Relaxed structures: B2AsP

In B2AsP, a fraction x of the B atoms was replaced by Al. Every composition used one cell of 8 atoms with 4 of these sites, and the atoms and the lattice relaxed.

B2AsP (P-4m2), relaxed in PBEsol+D3(BJ) (GPAW):
{"group": "P-4m2", "cell": {"a": 3.261, "c": 4.617}, "sites": [["As", "1d", 0, 0, 0.5], ["B", "2g", 0, 0.5, 0.2367], ["P", "1b", 0.5, 0.5, 0]]}

B2AsP (P-4m2), relaxed in mBEEF (VASP):
{"group": "P-4m2", "cell": {"a": 3.281, "c": 4.648}, "sites": [["As", "1d", 0, 0, 0.5], ["B", "2g", 0, 0.5, 0.2373], ["P", "1b", 0.5, 0.5, 0]]}

B2AsP (P-4m2), relaxed in HISS (our DFT code):
{"group": "P-4m2", "cell": {"a": 3.272, "c": 4.633}, "sites": [["As", "1d", 0, 0, 0.5], ["B", "2g", 0, 0.5, 0.238], ["P", "1b", 0.5, 0.5, 0]]}

AlB3As2P2 (Fmm2), relaxed in PBEsol (Quantum ESPRESSO):
{"group": "Fmm2", "cell": {"a": 6.891, "b": 6.961, "c": 9.744}, "sites": [["Al", "4a", 0, 0, 0.0071], ["As", "8d", 0.2255, 0, 0.3654], ["B", "4a", 0, 0, 0.5072], ["B", "8b", 0.25, 0.25, 0.2437], ["P", "8c", 0, 0.222, 0.6338]]}

AlB3As2P2 (Fmm2), relaxed in r2SCAN (our DFT code):
{"group": "Fmm2", "cell": {"a": 6.919, "b": 6.976, "c": 9.777}, "sites": [["Al", "4a", 0, 0, 0.0064], ["As", "8d", 0.2264, 0, 0.3659], ["B", "4a", 0, 0, 0.5066], ["B", "8b", 0.25, 0.25, 0.2443], ["P", "8c", 0, 0.2233, 0.6332]]}

AlB3As2P2 (Fmm2), relaxed in HISS (our DFT code):
{"group": "Fmm2", "cell": {"a": 6.875, "b": 6.932, "c": 9.717}, "sites": [["Al", "4a", 0, 0, 0.0063], ["As", "8d", 0.2259, 0, 0.3657], ["B", "4a", 0, 0, 0.5064], ["B", "8b", 0.25, 0.25, 0.2445], ["P", "8c", 0, 0.2231, 0.6334]]}

AlB3As2P2 (Fmm2), relaxed in LDA (CP2K):
{"group": "Fmm2", "cell": {"a": 6.835, "b": 6.9, "c": 9.667}, "sites": [["Al", "4a", 0, 0, 0.0064], ["As", "8d", 0.2255, 0, 0.3656], ["B", "4a", 0, 0, 0.5071], ["B", "8b", 0.25, 0.25, 0.2439], ["P", "8c", 0, 0.2226, 0.6337]]}

Al3BAs2P2 (Fmm2), relaxed in HSE06 (our DFT code):
{"group": "Fmm2", "cell": {"a": 7.553, "b": 7.605, "c": 10.637}, "sites": [["Al", "4a", 0, 0, 0.7466], ["Al", "8b", 0.25, 0.25, 0.005], ["As", "8c", 0, 0.2206, 0.3642], ["B", "4a", 0, 0, 0.2443], ["P", "8d", 0.2189, 0, 0.1353]]}

Al3BAs2P2 (Fmm2), relaxed in PBEsol (Quantum ESPRESSO):
{"group": "Fmm2", "cell": {"a": 7.545, "b": 7.6, "c": 10.625}, "sites": [["Al", "4a", 0, 0, 0.7462], ["Al", "8b", 0.25, 0.25, 0.0053], ["As", "8c", 0, 0.2203, 0.3641], ["B", "4a", 0, 0, 0.2439], ["P", "8d", 0.2181, 0, 0.1355]]}

Al3BAs2P2 (Fmm2), relaxed in r2SCAN (our DFT code):
{"group": "Fmm2", "cell": {"a": 7.563, "b": 7.612, "c": 10.65}, "sites": [["Al", "4a", 0, 0, 0.7466], ["Al", "8b", 0.25, 0.25, 0.0049], ["As", "8c", 0, 0.2215, 0.3646], ["B", "4a", 0, 0, 0.2444], ["P", "8d", 0.2196, 0, 0.1351]]}

Al3BAs2P2 (Fmm2), relaxed in HISS (our DFT code):
{"group": "Fmm2", "cell": {"a": 7.527, "b": 7.577, "c": 10.601}, "sites": [["Al", "4a", 0, 0, 0.7468], ["Al", "8b", 0.25, 0.25, 0.0049], ["As", "8c", 0, 0.2208, 0.3643], ["B", "4a", 0, 0, 0.2445], ["P", "8d", 0.2192, 0, 0.1353]]}

Al3BAs2P2 (Fmm2), relaxed in LDA (CP2K):
{"group": "Fmm2", "cell": {"a": 7.487, "b": 7.536, "c": 10.546}, "sites": [["Al", "4a", 0, 0, 0.7468], ["Al", "8b", 0.25, 0.25, 0.0049], ["As", "8c", 0, 0.2204, 0.3644], ["B", "4a", 0, 0, 0.2439], ["P", "8d", 0.2187, 0, 0.1353]]}

Al2AsP (P-4m2), relaxed in mBEEF (VASP):
{"group": "P-4m2", "cell": {"a": 3.936, "c": 5.567}, "sites": [["Al", "2g", 0, 0.5, 0.2416], ["As", "1d", 0, 0, 0.5], ["P", "1b", 0.5, 0.5, 0]]}

Al2AsP (P-4m2), relaxed in r2SCAN+D3(BJ) (GPAW):
{"group": "P-4m2", "cell": {"a": 3.929, "c": 5.558}, "sites": [["Al", "2g", 0, 0.5, 0.2418], ["As", "1d", 0, 0, 0.5], ["P", "1b", 0.5, 0.5, 0]]}

Al2AsP (P-4m2), relaxed in HISS (our DFT code):
{"group": "P-4m2", "cell": {"a": 3.929, "c": 5.558}, "sites": [["Al", "2g", 0, 0.5, 0.2418], ["As", "1d", 0, 0, 0.5], ["P", "1b", 0.5, 0.5, 0]]}
